La2PbTiO6 (I4/m)

La2PbTiO6 was built from La2PbGeO6 (I4/m; itself made from LaAlO3 by substitution) by replacing Ge by Ti.

Structure relaxed by PBE in the program VASP. Relaxed separately: the machine-learned potential MACE-MPA-0.

Computing times, on virtual CPUs of a shared server
Method | k-points | One run
PBE (VASP) | 5×5×5 | 3.7 min on 1 CPU
MACE-MPA-0 | n/a | under 1 s on 1 CPU
One run is the wall time to compute the 10-atom cell from scratch, at fixed geometry with those k-points, plus any analysis of its bands, orbitals and charges, which differs between methods.

A machine-learned potential finds that this structure, once disturbed, distorts and gains at least 154 meV per atom. Spin-orbit coupling is left out of the properties listed below, though the crystal holds Pb.

{"space_group": "I4/m (No. 87)", "abc_angstrom": [5.955, 5.955, 8.42], "angles": [90, 90, 90], "sites": [["O", "8h", 0.1878, 0.3751, 0], ["O", "4e", 0, 0, 0.2733], ["Ti", "2b", 0, 0, 0.5], ["La", "4d", 0, 0.5, 0.25], ["Pb", "2a", 0, 0, 0]]}

La has 8 O at 2.50 to 2.98 Å; Ti has 6 O at 1.91 to 2.00 Å; Pb has 6 O at 2.30 to 2.50 Å.

Property | PBE | MACE-MPA-0
Band gap (eV) | 1.53 | n/a
Formation energy (eV/atom) | −2.684 | −2.831
Volume per atom (Å³) | 14.93 | 14.98
Harmonic-mean electron mass (m_e) | 1.163 | n/a
Harmonic-mean hole mass (m_e) | 0.56 | n/a

In PBE the gap is indirect; the valence edge is mainly O p and Pb s; the conduction edge is mainly La d. PBE in the program GPAW has no result, as it didn't converge within the allowed steps.

At 0 K, MACE-MPA-0 finds it unstable, with imaginary vibration at the zone centre (down to 206i cm⁻¹).